Relaxed structures: GeSi3

The amount of P in GeSi3 was varied, by putting it in place of one Si atom (site 6 of 9) in cells of 48 and 12 atoms. In each cell the atoms and the lattice relaxed.

P substituting for Si (site 6 of 9) in GeSi3 (P3m1), 2.78% P, spin-polarized, relaxed in PBEsol:
{"group": "P3m1", "cell": {"a": 7.734, "c": 19.051}, "sites": [["Ge", "1a", 0, 0, 0.5172], ["Ge", "1a", 0, 0, 0.6463], ["Ge", "1c", "2/3", "1/3", 0.8154], ["Ge", "3d", 0.0001, 0.5, 0.6458], ["Ge", "3d", 0.0003, 0.5002, 0.5165], ["Ge", "3d", 0.1668, 0.3336, 0.815], ["P", "1a", 0, 0, 0.3115], ["Si", "1a", 0, 0, 0.1892], ["Si", "1a", 0, 0, 0.858], ["Si", "1a", 0, 0, 0.9819], ["Si", "1c", "2/3", "1/3", 0.0221], ["Si", "1c", "2/3", "1/3", 0.1457], ["Si", "1c", "2/3", "1/3", 0.3514], ["Si", "1c", "2/3", "1/3", 0.4747], ["Si", "1c", "2/3", "1/3", 0.6888], ["Si", "3d", 0.0004, 0.5002, 0.8587], ["Si", "3d", 0.0008, 0.5004, 0.9828], ["Si", "3d", 0.1658, 0.3316, 0.0236], ["Si", "3d", 0.1662, 0.3324, 0.4737], ["Si", "3d", 0.1664, 0.3329, 0.1482], ["Si", "3d", 0.1668, 0.3337, 0.6887], ["Si", "3d", 0.1676, 0.3352, 0.35], ["Si", "3d", 0.5007, 0.0014, 0.1865], ["Si", "3d", 0.5014, 0.0029, 0.3098]]}

P substituting for Si (site 6 of 9) in GeSi3 (P3m1), 11.1% P, spin-polarized, relaxed in PBEsol:
12
Lattice="1.943 -3.3654 0 -3.8861 0 0 0 0 -18.71" pbc="T T T"
Si 0 -2.244 -18.448
Si 0 -2.244 -16.086
Ge 0 0 -15.267
Si 0 0 -12.856
Ge 0 -2.244 -12.046
Ge 0 -2.244 -9.579
Si 0 0 -8.782
Si 0 0 -6.441
P 0 -2.244 -5.825
Si 0 -2.244 -3.557
Si 0 0 -2.872
Si 0 0 -0.5
